Crystal record: MnFeNi2 (C2/m)

The starting structure is that of NiFe (R-3m), with 1/2 of the Fe replaced by Mn in one ordered arrangement.

Method
The geometry is from PBE (GPAW, 600 eV cutoff) under symmetry constraints. Single-point runs followed with rSCAN (VASP). Values from the machine-learned potential MACE-MPA-0 follow a separate relaxation.

Computing times, on virtual CPUs of a shared server
Method | k-points | One run
PBE (GPAW) | 17×17×9 | 11 min on 8 CPUs
rSCAN (VASP) | 17×17×9 | not given
MACE-MPA-0 | n/a | under 1 s on 1 CPU
One run is the wall time to compute the 4-atom cell from scratch, at fixed geometry with those k-points, plus any analysis of its bands, orbitals and charges, which differs between methods.

The density of states is a broadened average over interpolated bands, and can be 20% or more from the value at the Fermi level itself. The formation energy's elemental references include antiferromagnetic fcc Mn. The Fermi velocity is from interpolated bands, which at times puts it 10 to 20% too low. Bulk MnFeNi2 was computed with parallel spins. At its relaxed geometry under PBE, one antiparallel start ends about 25 meV per magnetic atom lower, so the moment, gap and stability given are not the ground state's.

Properties
Formation energy (eV/atom): PBE gives 0.077, MACE-MPA-0 gives 0.027
Spin moment per atom (μB): PBE gives 1.35, rSCAN gives 1.93
Volume per atom (Å³): PBE gives 11.26, MACE-MPA-0 gives 11.44
Bulk modulus (GPa): MACE-MPA-0 gives 144
Density of states at E_F (states/eV per atom): PBE gives 1.51, rSCAN gives 0.94
Mean Fermi velocity (10⁵ m/s): PBE gives 2.2, rSCAN gives 2.9

It has no band gap in PBE, and the states at the Fermi level are mainly Ni d, Mn d and Fe d.

Stability
At 0 K, MACE-MPA-0 finds no imaginary vibration in a supercell of 32 atoms. In PBE it is unstable against its elements.

Structure
The crystal is monoclinic, C2/m (No. 12), with a = 8.404 Å, b = 2.503 Å, c = 4.345 Å, β = 99.8°. Its sites are Mn 2d (0, 1/2, 1/2); Fe 2a (0, 0, 0); Ni 4i (0.750, 0, 0.249).